Relaxed structures: In2Ge2O7

Biaxial strain was applied to In2Ge2O7 in the (001) plane. Positive strain is tensile. Indices refer to the conventional cell of the ordered crystal (Fd-3m). The atoms and the rest of the lattice relaxed, so that the only stress is the imposed one.

In2Ge2O7 (Fd-3m), +1.2% biaxial strain in the (001) plane, relaxed in r2SCAN (VASP):
{"group": "I4_1/amd", "origin": 2, "cell": {"a": 6.98, "c": 9.682}, "sites": [["Ge", "8d", 0, 0, 0.5], ["In", "8c", 0, 0, 0], ["O", "4a", 0, 0.25, 0.875], ["O", "8e", 0, 0.25, 0.1704], ["O", "16g", 0.2029, 0.0471, 0.375]]}

In2Ge2O7 (Fd-3m), +1.2% biaxial strain in the (001) plane, relaxed in PBEsol (VASP):
{"group": "I4_1/amd", "origin": 2, "cell": {"a": 6.988, "c": 9.692}, "sites": [["Ge", "8d", 0, 0, 0.5], ["In", "8c", 0, 0, 0], ["O", "4a", 0, 0.25, 0.875], ["O", "8e", 0, 0.25, 0.1695], ["O", "16g", 0.2037, 0.0463, 0.375]]}

In2Ge2O7 (Fd-3m), +2.4% biaxial strain in the (001) plane, relaxed in r2SCAN (VASP):
{"group": "I4_1/amd", "origin": 2, "cell": {"a": 7.063, "c": 9.613}, "sites": [["Ge", "8d", 0, 0, 0.5], ["In", "8c", 0, 0, 0], ["O", "4a", 0, 0.25, 0.875], ["O", "8e", 0, 0.25, 0.1694], ["O", "16g", 0.202, 0.048, 0.375]]}

In2Ge2O7 (Fd-3m), +2.4% biaxial strain in the (001) plane, relaxed in PBEsol (VASP):
{"group": "I4_1/amd", "origin": 2, "cell": {"a": 7.071, "c": 9.623}, "sites": [["Ge", "8d", 0, 0, 0.5], ["In", "8c", 0, 0, 0], ["O", "4a", 0, 0.25, 0.875], ["O", "8e", 0, 0.25, 0.1685], ["O", "16g", 0.2028, 0.0472, 0.375]]}

In2Ge2O7 (Fd-3m), +3.6% biaxial strain in the (001) plane, relaxed in r2SCAN (VASP):
{"group": "I4_1/amd", "origin": 2, "cell": {"a": 7.146, "c": 9.548}, "sites": [["Ge", "8d", 0, 0, 0.5], ["In", "8c", 0, 0, 0], ["O", "4a", 0, 0.25, 0.875], ["O", "8e", 0, 0.25, 0.1684], ["O", "16g", 0.201, 0.049, 0.375]]}

In2Ge2O7 (Fd-3m), +3.6% biaxial strain in the (001) plane, relaxed in PBEsol (VASP):
{"group": "I4_1/amd", "origin": 2, "cell": {"a": 7.154, "c": 9.559}, "sites": [["Ge", "8d", 0, 0, 0.5], ["In", "8c", 0, 0, 0], ["O", "4a", 0, 0.25, 0.875], ["O", "8e", 0, 0.25, 0.1676], ["O", "16g", 0.2019, 0.0481, 0.375]]}

In2Ge2O7 (Fd-3m), +3.6% biaxial strain in the (001) plane, other dimensions held, relaxed in r2SCAN (VASP):
{"group": "I4_1/amd", "origin": 2, "cell": {"a": 7.146, "c": 9.754}, "sites": [["Ge", "8d", 0, 0, 0.5], ["In", "8c", 0, 0, 0], ["O", "4a", 0, 0.25, 0.875], ["O", "8e", 0, 0.25, 0.1695], ["O", "16g", 0.2014, 0.0486, 0.375]]}

In2Ge2O7 (Fd-3m), +3.6% biaxial strain in the (001) plane, other dimensions held, relaxed in PBEsol (VASP):
{"group": "I4_1/amd", "origin": 2, "cell": {"a": 7.154, "c": 9.766}, "sites": [["Ge", "8d", 0, 0, 0.5], ["In", "8c", 0, 0, 0], ["O", "4a", 0, 0.25, 0.875], ["O", "8e", 0, 0.25, 0.1686], ["O", "16g", 0.2023, 0.0477, 0.375]]}
